Relaxed structures: CoNiB2

In CoNiB2, every B atom was replaced by C, Al, P or In. Each began in the structure of CoNiB2, and the atoms and the lattice relaxed within its symmetry.

CoNiB2 (P4/mmm), unstable to distortion according to a learned potential, relaxed in AM05 (VASP):
{"group": "P4/mmm", "cell": {"a": 2.424, "c": 5.143}, "sites": [["B", "2h", 0.5, 0.5, 0.2415], ["Co", "1a", 0, 0, 0], ["Ni", "1b", 0, 0, 0.5]]}

CoNiC2 (P4/mmm), spin-polarized, unstable to distortion according to a learned potential, relaxed in AM05 (VASP):
{"group": "P4/mmm", "cell": {"a": 2.467, "c": 4.978}, "sites": [["C", "2h", 0.5, 0.5, 0.2407], ["Co", "1a", 0, 0, 0], ["Ni", "1b", 0, 0, 0.5]]}

CoNiAl2 (P4/mmm), relaxed in LDA (GPAW):
{"group": "P4/mmm", "cell": {"a": 2.802, "c": 5.703}, "sites": [["Al", "2h", 0.5, 0.5, 0.2468], ["Co", "1a", 0, 0, 0], ["Ni", "1b", 0, 0, 0.5]]}

CoNiAl2 (P4/mmm), relaxed in AM05 (VASP):
{"group": "P4/mmm", "cell": {"a": 2.826, "c": 5.757}, "sites": [["Al", "2h", 0.5, 0.5, 0.2464], ["Co", "1a", 0, 0, 0], ["Ni", "1b", 0, 0, 0.5]]}

CoNiP2 (P4/mmm), unstable to distortion according to a learned potential, relaxed in AM05 (VASP):
{"group": "P4/mmm", "cell": {"a": 2.799, "c": 5.574}, "sites": [["Co", "1a", 0, 0, 0], ["Ni", "1b", 0, 0, 0.5], ["P", "2h", 0.5, 0.5, 0.2409]]}

CoNiC2 (P4/mmm), held on the lattice of CoNiB2, spin-polarized, relaxed in LDA (GPAW):
{"group": "P4/mmm", "cell": {"a": 2.413, "c": 5.102}, "sites": [["C", "2h", 0.5, 0.5, 0.2405], ["Co", "1a", 0, 0, 0], ["Ni", "1b", 0, 0, 0.5]]}

CoNiC2 (P4/mmm), held on the lattice of CoNiB2, spin-polarized, relaxed in AM05 (VASP):
{"group": "P4/mmm", "cell": {"a": 2.424, "c": 5.142}, "sites": [["C", "2h", 0.5, 0.5, 0.2394], ["Co", "1a", 0, 0, 0], ["Ni", "1b", 0, 0, 0.5]]}
